Trigonal MoPt2Se4Te2 from first principles

MoPt2Se4Te2 was built from TiPt2Se4Te2 (P-3m1; itself made from PtSe2 by substitution) by replacing Ti by Mo.

Our DFT code relaxed the cell in r2SCAN+rVV10, with our DFT code's soft PAW datasets, plane waves to 500 eV, Gaussian smearing of 0.1 eV. That geometry also served for the hybrid HSE06 (our DFT code) and r2SCAN+SOC (VASP). A copy was also relaxed with rVV10 (our DFT code).

Computing times, on virtual CPUs of a shared AMD EPYC server
Method | k-points | One run
r2SCAN+rVV10 (our DFT code) | 9×9×2 | 44 s on 2 CPUs
rVV10 (our DFT code) | 9×9×2 | 54 s on 1 CPU
r2SCAN+SOC (VASP) | 9×9×2 | not given
r2SCAN (VASP) | 9×9×2 | not given
mTASK (VASP) | 9×9×2 | not given
HISS (our DFT code) | 5×5×1 | 96 s on 2 CPUs
HSE06 (our DFT code) | 9×9×2 | 55 s on 12 CPUs
PBEsol+DMFT (w2dynamics) | 10×10×2 | not given
One run is the wall time to compute the 9-atom cell from scratch, at fixed geometry with those k-points, plus any analysis of its bands, orbitals and charges, which differs between methods. DMFT's k-points and times are for primitive cells, which can have fewer atoms, and one run covers its bands and all the iterations of its loop.

HSE06 tends to make a metal's bands too wide and its moments too large, so a GGA is often nearer to measurement. The density of states is a broadened average over interpolated bands, and can be 20% or more from the value at the Fermi level itself. Bulk MoPt2Se4Te2 was computed with parallel spins. At its relaxed geometry under rVV10, the lower of two antiparallel starts ends within 15 meV per magnetic atom, so the true order is left open. A review of the runs doubts the density of states and spin moment per atom from r2SCAN+SOC (VASP), as the run may have ended in a false, metastable or unconverged electronic or spin state.

Formation energy (eV/atom): r2SCAN+rVV10 gives −0.407, rVV10 gives −0.282
Spin moment per atom (μB): r2SCAN+rVV10 gives 0.27, HSE06 gives 0.28, rVV10 gives 0.27, r2SCAN+SOC gives 0.01
Volume per atom (Å³): r2SCAN+rVV10 gives 22.69, rVV10 gives 23.90
Bulk modulus (GPa): rVV10 gives 55
Density of states at E_F (states/eV per atom): r2SCAN+rVV10 gives 0.31, HSE06 gives 0.24, rVV10 gives 0.37, r2SCAN+SOC gives 0.48
Shear modulus (GPa): rVV10 gives 27

It has no band gap in r2SCAN+rVV10, and the states at the Fermi level are mainly Se p and Mo d. It has none in HSE06 either. Dynamical mean-field theory (PBEsol+DMFT in w2dynamics; U = 3.2 eV and J = 0.53 eV on Mo d; a static U of 3 eV on Se p and 2 eV on Te p) describes the paramagnet at 600 K. Such results depend on U and J, and some true Mott insulators stay metals. The paramagnet is a bad metal, in which d electrons of Mo scatter too strongly to form quasiparticles, so it has no mass enhancement. It has unscreened d moments of up to 2.3 μB.

At 0 K, r2SCAN+rVV10 finds no imaginary vibration at the zone centre.

The crystal is trigonal (P-3m1). Its primitive cell in extended XYZ format, in Å:
9
Lattice="1.9235 0 3.3316 1.9235 0 -3.3316 0 15.9303 0" pbc="T T T"
Mo 0 0 0
Se 1.924 14.536 1.111
Se 1.924 1.394 -1.111
Se 1.924 9.162 1.111
Se 1.924 6.768 -1.111
Te 1.924 11.854 -1.111
Te 1.924 4.076 1.111
Pt 0 10.44 0
Pt 0 5.491 0